Orthorhombic Sc2AgGa3 from first principles

This crystal was built from Sc2CuGa3 (Pmm2) by replacing Cu by Ag.

Structure relaxed by r2SCAN in a DFT program. Relaxed separately: the hybrid HSE06, PBEsol and the machine-learned potential PET-OMat-S.

Computing times, on virtual CPUs of a shared AMD EPYC server
Method | k-points | One run
r2SCAN | 12×9×5 | 1.7 min on 1 CPU
PBEsol | 12×9×5 | 70 s on 1 CPU
r2SCAN (second run) | 12×9×5 | 71 s on 1 CPU
HSE06 | 10×7×4 | 1.8 min on 4 CPUs
PET-OMat-S | n/a | under 1 s on 1 CPU
One run is the wall time to compute the 6-atom cell from scratch, at fixed geometry with those k-points, plus any analysis of its bands, orbitals and charges, which differs between methods.

HSE06 tends to make a metal's bands too wide and its moments too large, so a GGA is often nearer to measurement. The density of states is a broadened average over interpolated bands, and can be 20% or more from the value at the Fermi level itself.

Orthorhombic, Pmm2 (No. 25), with a = 3.228 Å, b = 4.411 Å, c = 7.583 Å
Sc 1a (0, 0, 0.987), 1b (0, 1/2, 0.508)
Ag 1c (1/2, 0, 0.328)
Ga 1c (1/2, 0, 0.664), 1d (1/2, 1/2, 0.163), 1d (1/2, 1/2, 0.832)

Formation energy (eV/atom): r2SCAN gives −0.566, HSE06 gives −0.560, PBEsol gives −0.568, PET-OMat-S gives −0.510
Volume per atom (Å³): r2SCAN gives 17.99, HSE06 gives 18.18, PBEsol gives 17.54, PET-OMat-S gives 18.45
Bulk modulus (GPa): HSE06 gives 89, PBEsol gives 94, PET-OMat-S gives 83
Density of states at E_F (states/eV per atom): r2SCAN gives 0.51, HSE06 gives 0.44, PBEsol gives 0.57
Shear modulus (GPa): HSE06 gives 60, PBEsol gives 57, PET-OMat-S gives 49
Debye temperature from elasticity (K): HSE06 gives 390, PBEsol gives 380, PET-OMat-S gives 355
Highest phonon at Γ (cm⁻¹): r2SCAN gives 246, HSE06 gives 243, PBEsol gives 249, PET-OMat-S gives 237

It has no band gap in r2SCAN, and the states at the Fermi level are mainly Sc d. It has none in HSE06 either.

At 0 K, r2SCAN finds no imaginary vibration at the zone centre, though PET-OMat-S finds it unstable, with imaginary vibration in a supercell of 48 atoms (down to 74i cm⁻¹).